Relaxed structures: Sn2GeSi5

In Sn2GeSi5, every Si atom was replaced by C or Pb. Each began in the structure of Sn2GeSi5, and the atoms and the lattice relaxed within its symmetry.

Sn2GeSi5 (Cmm2), relaxed in rev-vdW-DF2 (VASP):
{"group": "Cmm2", "cell": {"a": 8.117, "b": 8.143, "c": 5.805}, "sites": [["Ge", "2a", 0, 0, 0.9755], ["Si", "2b", 0, 0.5, 0.9745], ["Si", "4c", 0.25, 0.25, 0.5246], ["Si", "4e", 0, 0.2526, 0.7477], ["Sn", "4d", 0.2474, 0.5, 0.2527]]}

Sn2GeSi5 (Cmm2), relaxed in SCAN+rVV10 (VASP):
{"group": "Cmm2", "cell": {"a": 8.053, "b": 8.074, "c": 5.759}, "sites": [["Ge", "2a", 0, 0, 0.9752], ["Si", "2b", 0, 0.5, 0.9749], ["Si", "4c", 0.25, 0.25, 0.5248], ["Si", "4e", 0, 0.2526, 0.7479], ["Sn", "4d", 0.2476, 0.5, 0.2523]]}

Sn2GeSi5 (Cmm2), relaxed in r2SCAN+SOC (our DFT code):
{"group": "Cmm2", "cell": {"a": 8.092, "b": 8.113, "c": 5.784}, "sites": [["Ge", "2a", 0, 0, 0.976], ["Si", "2b", 0, 0.5, 0.9749], ["Si", "4c", 0.25, 0.25, 0.5242], ["Si", "4e", 0, 0.2522, 0.7479], ["Sn", "4d", 0.2475, 0.5, 0.2525]]}

Sn2GeSi5 (Cmm2), relaxed in HSE06 (our DFT code):
{"group": "Cmm2", "cell": {"a": 8.088, "b": 8.109, "c": 5.778}, "sites": [["Ge", "2a", 0, 0, 0.9761], ["Si", "2b", 0, 0.5, 0.9752], ["Si", "4c", 0.25, 0.25, 0.524], ["Si", "4e", 0, 0.2524, 0.7478], ["Sn", "4d", 0.2474, 0.5, 0.2526]]}

Sn2GeSi5 (Cmm2), relaxed in HSEsol+SOC (our DFT code):
{"group": "Cmm2", "cell": {"a": 8.039, "b": 8.059, "c": 5.736}, "sites": [["Ge", "2a", 0, 0, 0.9764], ["Si", "2b", 0, 0.5, 0.9755], ["Si", "4c", 0.25, 0.25, 0.5237], ["Si", "4e", 0, 0.2522, 0.748], ["Sn", "4d", 0.2476, 0.5, 0.2524]]}

Sn2GePb5 (Cmm2), relaxed in PBEsol (our DFT code):
{"group": "Cmm2", "cell": {"a": 9.358, "b": 9.46, "c": 6.706}, "sites": [["Ge", "2a", 0, 0, 0.0055], ["Pb", "2b", 0, 0.5, 0.0065], ["Pb", "4c", 0.25, 0.25, 0.4916], ["Pb", "4e", 0, 0.2384, 0.7638], ["Sn", "4d", 0.2367, 0, 0.2387]]}

Sn2GePb5 (Cmm2), relaxed in rev-vdW-DF2 (VASP):
{"group": "Cmm2", "cell": {"a": 9.454, "b": 9.567, "c": 6.785}, "sites": [["Ge", "2a", 0, 0, 0.0073], ["Pb", "2b", 0, 0.5, 0.0044], ["Pb", "4c", 0.25, 0.25, 0.4915], ["Pb", "4e", 0, 0.2375, 0.7639], ["Sn", "4d", 0.2376, 0, 0.2388]]}

Sn2GePb5 (Cmm2), relaxed in SCAN+rVV10 (VASP):
{"group": "Cmm2", "cell": {"a": 9.316, "b": 9.359, "c": 6.644}, "sites": [["Ge", "2a", 0, 0, 0.0059], ["Pb", "2b", 0, 0.5, 0.0062], ["Pb", "4c", 0.25, 0.25, 0.4929], ["Pb", "4e", 0, 0.2384, 0.7624], ["Sn", "4d", 0.2381, 0, 0.2386]]}

Sn2GePb5 (Cmm2), relaxed in r2SCAN+SOC (our DFT code):
{"group": "Cmm2", "cell": {"a": 9.422, "b": 9.517, "c": 6.738}, "sites": [["Ge", "2a", 0, 0, 0.0083], ["Pb", "2b", 0, 0.5, 0.005], ["Pb", "4c", 0.25, 0.25, 0.4917], ["Pb", "4e", 0, 0.2371, 0.7636], ["Sn", "4d", 0.2374, 0, 0.238]]}

Sn2GePb5 (Cmm2), relaxed in HSE06 (our DFT code):
{"group": "Cmm2", "cell": {"a": 9.417, "b": 9.478, "c": 6.712}, "sites": [["Ge", "2a", 0, 0, 0.0056], ["Pb", "2b", 0, 0.5, 0.0069], ["Pb", "4c", 0.25, 0.25, 0.4924], ["Pb", "4e", 0, 0.2389, 0.7626], ["Sn", "4d", 0.2373, 0, 0.2387]]}

Sn2GePb5 (Cmm2), relaxed in HSEsol+SOC (our DFT code):
{"group": "Cmm2", "cell": {"a": 9.306, "b": 9.381, "c": 6.637}, "sites": [["Ge", "2a", 0, 0, 0.0064], ["Pb", "2b", 0, 0.5, 0.006], ["Pb", "4c", 0.25, 0.25, 0.4924], ["Pb", "4e", 0, 0.2383, 0.7628], ["Sn", "4d", 0.2375, 0, 0.2386]]}

Sn2GePb5 (Cmm2), relaxed in LDA (CP2K):
{"group": "Cmm2", "cell": {"a": 9.142, "b": 9.178, "c": 6.494}, "sites": [["Ge", "2a", 0, 0, 0.0049], ["Pb", "2b", 0, 0.5, 0.0037], ["Pb", "4c", 0.25, 0.25, 0.4949], ["Pb", "4e", 0, 0.2399, 0.7606], ["Sn", "4d", 0.2397, 0, 0.2401]]}
